Relaxed structures: HfVO4

In HfVO4, the spins of the V atoms were started parallel, alternating in sign from one plane of V to the next, or absent. The atoms, the lattice and the sizes of the moments relaxed in each state.

HfVO4 (P-421m), spins ferromagnetic, relaxed in PBEsol (VASP):
{"group": "P-42_1m", "cell": {"a": 4.662, "c": 6.064}, "sites": [["Hf", "2c", 0, 0.5, 0.1275], ["O", "4e", 0.1909, 0.6909, 0.8602], ["O", "4e", 0.2029, 0.7029, 0.3941], ["V", "2c", 0, 0.5, 0.6142]]}

HfVO4 (P-421m), spins alternating (100) planes, relaxed in PBEsol (VASP):
{"group": "P-42_1m", "cell": {"a": 4.665, "c": 6.055}, "sites": [["Hf", "2c", 0, 0.5, 0.1263], ["O", "4e", 0.1911, 0.3089, 0.8588], ["O", "4e", 0.2022, 0.2978, 0.3934], ["V", "2c", 0, 0.5, 0.613]]}

HfVO4 (P-421m), no spin, relaxed in PBEsol (VASP):
{"group": "P-42_1m", "cell": {"a": 4.664, "c": 6.052}, "sites": [["Hf", "2c", 0, 0.5, 0.1253], ["O", "4e", 0.1911, 0.6911, 0.8593], ["O", "4e", 0.2013, 0.7013, 0.396], ["V", "2c", 0, 0.5, 0.6116]]}
